Relaxed structures: Cd5SeTe4

In Cd5SeTe4, a fraction x of the Cd atoms was replaced by Hg. Every composition used one cell of 10 atoms with 5 of these sites, and the atoms and the lattice relaxed.

Cd5SeTe4 (I-4), relaxed in LDA (SIESTA):
{"group": "I-4", "cell": {"a": 9.973, "c": 6.305}, "sites": [["Cd", "2b", 0, 0, 0.5], ["Cd", "8g", 0.0961, 0.6922, 0.0157], ["Se", "2c", 0, 0.5, 0.25], ["Te", "8g", 0.0998, 0.2038, 0.7506]]}

Cd4HgSeTe4 (P1), relaxed in PBEsol (VASP):
10
Lattice="-5.0738 5.0738 3.2102 5.0723 -5.0737 3.2076 5.0724 5.0722 -3.2099" pbc="T T T"
Te 6.08 3.003 -1.588
Cd 0.976 3.134 -0.09
Cd 7.03 0.962 0.096
Se 5.071 -0.001 1.6
Te -1.006 2.058 1.596
Te 3.014 4.055 1.609
Cd 4.111 1.95 3.111
Cd 0.003 0.008 3.219
Hg -1.993 4.083 3.28
Te 2.067 1.036 4.811

Cd4HgSeTe4 (P1), relaxed in LDA (SIESTA):
10
Lattice="-4.9973 4.9968 3.1557 4.991 -5.0006 3.1518 4.9856 4.9889 -3.1618" pbc="T T T"
Te 5.981 2.943 -1.563
Cd 0.967 3.104 -0.117
Cd 6.91 0.934 0.112
Se 4.965 -0.005 1.56
Te -0.976 2.034 1.562
Te 2.96 3.995 1.581
Cd 4.03 1.912 3.052
Cd 0.002 0.008 3.16
Hg -1.972 4 3.223
Te 2.034 1.006 4.739

Cd2Hg3SeTe4 (C2), relaxed in PBEsol (VASP):
{"group": "C2", "cell": {"a": 14.359, "b": 6.433, "c": 10.159, "beta": 134.94}, "sites": [["Cd", "4c", 0.1908, 0.5153, 0.7857], ["Hg", "2a", 0, 0.4974, 0], ["Hg", "4c", 0.0963, 0.9874, 0.3996], ["Se", "2b", 0, 0.7512, 0.5], ["Te", "4c", 0.1023, 0.2494, 0.8988], ["Te", "4c", 0.2039, 0.7486, 0.3027]]}

Cd2Hg3SeTe4 (C2), relaxed in LDA (SIESTA):
{"group": "C2", "cell": {"a": 14.082, "b": 6.317, "c": 9.965, "beta": 134.78}, "sites": [["Cd", "4c", 0.1885, 0.5182, 0.7838], ["Hg", "2a", 0, 0.4948, 0], ["Hg", "4c", 0.0981, 0.9868, 0.4002], ["Se", "2b", 0, 0.7559, 0.5], ["Te", "4c", 0.1018, 0.247, 0.8977], ["Te", "4c", 0.2039, 0.7477, 0.3009]]}

CdHg4SeTe4 (P1), relaxed in PBEsol (VASP):
10
Lattice="-5.0855 5.0886 3.2208 5.0855 -5.0868 3.2179 5.0841 5.0855 -3.2179" pbc="T T T"
Te 6.091 3.017 -1.607
Hg 0.98 3.114 -0.078
Hg 5.077 5.088 0.009
Hg 7.068 0.985 0.085
Se 5.084 -0.003 1.605
Te -1.02 2.076 1.621
Te 3.02 4.059 1.622
Cd 4.126 1.945 3.116
Hg -1.993 4.12 3.305
Te 2.072 1.034 4.817

CdHg4SeTe4 (P1), relaxed in LDA (SIESTA):
10
Lattice="-4.9979 4.9969 3.1586 4.9999 -4.9933 3.1561 4.9875 4.983 -3.153" pbc="T T T"
Te 5.964 2.96 -1.579
Hg 0.963 3.057 -0.044
Hg 4.981 4.987 0.023
Hg 6.937 0.98 0.083
Se 5.008 -0.042 1.554
Te -1.009 2.038 1.601
Te 2.968 3.981 1.611
Cd 4.069 1.871 3.027
Hg -1.978 4.062 3.234
Te 2.038 1.032 4.721

Hg5SeTe4 (I-4), relaxed in LDA (SIESTA):
{"group": "I-4", "cell": {"a": 9.982, "c": 6.314}, "sites": [["Hg", "2b", 0, 0, 0.5], ["Hg", "8g", 0.0956, 0.6941, 0.0126], ["Se", "2c", 0, 0.5, 0.25], ["Te", "8g", 0.1006, 0.2032, 0.7494]]}
